Relaxed structures: Sn3Ge3S2Te4

The amount of Sb in Sn3Ge3S2Te4 was varied, by putting it in place of one Te atom (next to 5 Ge and 1 Sn) in cells of 48, 24 and 12 atoms. In each cell the atoms and the lattice relaxed.

Sb substituting for Te (next to 5 Ge and 1 Sn) in Sn3Ge3S2Te4 (Cm), 6.25% Sb, relaxed in PBEsol (our DFT code):
48
Lattice="-2.5512 8.5945 6.8708 2.44 8.4481 -6.7442 -11.0409 -2.0572 0.0431" pbc="T T T"
Sn -8.398 6.403 -6.64
Te -3.946 6.442 -5.075
S -0.146 8.768 -4.895
Te -7.296 8.576 -4.728
Sn -2.373 4.243 -3.465
Sn -2.467 8.545 -3.427
Sn 1.18 6.275 -3.307
Sn 1.095 10.583 -3.305
Ge -5.984 6.37 -3.157
Ge -5.953 10.503 -3.162
Te -1.385 2.199 -1.464
S -8.767 2.489 -1.489
Te -1.402 6.459 -1.456
Te -4.965 4.351 -1.405
S -8.657 6.473 -1.352
Sb -4.943 8.518 -1.355
Te -1.42 10.673 -1.367
S -8.798 10.911 -1.381
Te -4.971 12.808 -1.309
Ge -7.481 -0.106 -0.104
Ge -7.572 4.308 -0.128
Ge -7.443 8.33 -0.047
Ge -7.555 12.675 -0.018
Sn -10.881 2.255 0.137
Ge -3.758 6.373 0.059
Sn -10.815 6.437 0.184
Sn -10.907 10.737 0.241
Ge -3.615 1.932 0.268
Ge -3.683 10.379 0.307
Ge -3.696 14.665 0.35
Te -6.387 2.249 1.695
Te -6.407 6.493 1.796
Te -6.472 10.754 1.77
S -2.429 4.272 2.041
S -2.602 8.791 1.964
S -2.637 13.036 1.978
Te -9.72 4.358 2.087
Te -9.78 8.614 2.112
Te -9.797 12.916 2.11
Sn -4.785 4.261 3.347
Sn -4.87 8.591 3.4
Sn -12.345 4.155 3.58
Sn -12.382 8.525 3.603
Ge -8.542 10.649 3.644
Ge -8.476 6.386 3.661
Te -3.899 6.496 5.367
S -11.277 6.734 5.37
Te -7.458 8.653 5.453

Sb substituting for Te (next to 5 Ge and 1 Sn) in Sn3Ge3S2Te4 (Cm), 6.25% Sb, relaxed in WC (SIESTA):
48
Lattice="-2.5301 8.5894 6.8636 2.4811 8.5014 -6.7873 -11.094 -2.1038 0.0493" pbc="T T T"
Sn -8.432 6.408 -6.648
Te -3.96 6.449 -5.119
S -0.051 8.671 -4.935
Te -7.259 4.326 -4.771
Te -7.282 8.583 -4.747
Sn -2.369 4.261 -3.504
Sn -2.446 8.524 -3.441
Sn -9.853 4.19 -3.252
Sn 1.192 10.558 -3.288
Ge -5.971 6.382 -3.108
Ge -5.979 10.536 -3.089
Te -1.396 2.188 -1.495
S -8.752 2.301 -1.516
Te -1.379 6.464 -1.47
S -8.756 6.6 -1.503
Te -1.406 10.739 -1.451
S -8.776 10.842 -1.472
Te -4.914 4.321 -1.381
Sb -4.922 8.547 -1.377
Te -4.938 12.858 -1.345
Ge -7.524 -0.092 -0.134
Ge -7.536 4.164 -0.113
Ge -7.471 8.46 -0.143
Ge -7.548 12.706 -0.087
Sn -10.919 2.172 0.152
Ge -3.631 6.297 0.233
Sn -10.895 6.461 0.17
Sn -10.927 10.732 0.206
Ge -3.589 1.923 0.315
Ge -3.637 10.405 0.294
Ge -3.622 14.757 0.364
Te -6.453 2.219 1.695
Te -6.473 6.498 1.715
Te -6.48 10.768 1.742
S -2.523 4.451 1.878
S -2.543 8.69 1.895
S -2.55 13.035 1.927
Te -9.758 4.361 2.046
Te -9.786 8.632 2.083
Sn -4.858 4.306 3.306
Sn -4.881 8.564 3.345
Sn -12.371 4.193 3.56
Sn -12.382 8.482 3.587
Ge -8.525 6.379 3.676
Ge -8.556 10.668 3.684
Te -3.903 6.5 5.346
S -11.277 6.645 5.334
Te -7.443 8.644 5.46

Sb substituting for Te (next to 5 Ge and 1 Sn) in Sn3Ge3S2Te4 (Cm), 12.5% Sb, relaxed in PBEsol (our DFT code):
24
Lattice="0.1291 8.4798 -0.0797 2.3118 -4.1304 -6.7936 -11.0375 -2.2895 -0.079" pbc="T T T"
Sn -8.517 -2.219 -6.821
Sn -8.414 2.082 -6.812
Ge -1.277 -1.784 -6.693
Te -3.92 -2.206 -5.164
S -0.175 -0.257 -5.083
Te -3.885 2.085 -5.11
Te -7.227 -0.127 -4.973
Te -7.316 -4.323 -4.851
S 0.206 4.317 -4.868
Sn -2.446 -0.062 -3.554
Sn -2.327 4.302 -3.563
Sn 1 -2.047 -3.47
Sn -9.794 0.103 -3.435
Ge -5.995 -2.097 -3.294
Ge -6.043 2.16 -3.337
S -8.665 1.681 -1.618
Te -1.317 2.029 -1.554
Sb -4.811 4.168 -1.62
Te -4.933 -0.122 -1.53
Te -1.262 6.314 -1.506
S -8.51 -2.226 -1.42
Ge -7.548 -0.14 -0.26
Ge -7.279 4.482 -0.232
Ge -3.717 6.288 -0.146

Sb substituting for Te (next to 5 Ge and 1 Sn) in Sn3Ge3S2Te4 (Cm), 12.5% Sb, relaxed in WC (SIESTA):
24
Lattice="0.0492 8.4346 -0.0611 2.4036 -4.147 -6.8516 -11.0365 -2.1727 -0.0068" pbc="T T T"
Sn -8.453 -2.117 -6.771
Sn -8.407 2.096 -6.807
Ge -1.238 2.19 -6.797
Ge -1.191 -1.819 -6.683
Te -3.935 -2.151 -5.193
Te -3.919 2.076 -5.188
S -0.059 -0.123 -5.043
S 0.081 4.227 -4.957
Te -7.243 -4.253 -4.853
Te -7.223 -0.053 -4.901
Sn -2.406 -0.008 -3.564
Sn -2.389 4.249 -3.591
Sn 1.131 -2.039 -3.427
Sn -9.826 0.133 -3.409
Ge -5.986 -2.091 -3.23
Ge -5.996 2.194 -3.245
S -8.668 1.912 -1.583
S -8.61 -2.215 -1.501
Te -4.877 -0.05 -1.453
Te -1.338 2.053 -1.54
Sb -4.839 4.208 -1.519
Te -1.309 6.278 -1.546
Ge -7.4 4.348 -0.255
Ge -7.53 -0.009 -0.233

Sb substituting for Te (next to 5 Ge and 1 Sn) in Sn3Ge3S2Te4 (Cm), 25% Sb, relaxed in PBEsol (our DFT code):
12
Lattice="0 4.1098 0 -2.3574 0 7.0646 10.769 -2.0549 0.0513" pbc="T T T"
Sn 0.188 0 0.096
Te 4.62 0 1.826
Te 1.337 2.055 2.078
S 8.465 2.055 2.143
Sn 6.065 2.055 3.436
Sn 9.499 0 3.581
Ge 2.566 0 3.704
S 0.045 0 5.645
Te 7.086 0 5.617
Sb 3.621 2.055 5.557
Ge 1.105 2.055 6.815
Ge 4.7 0 7.067
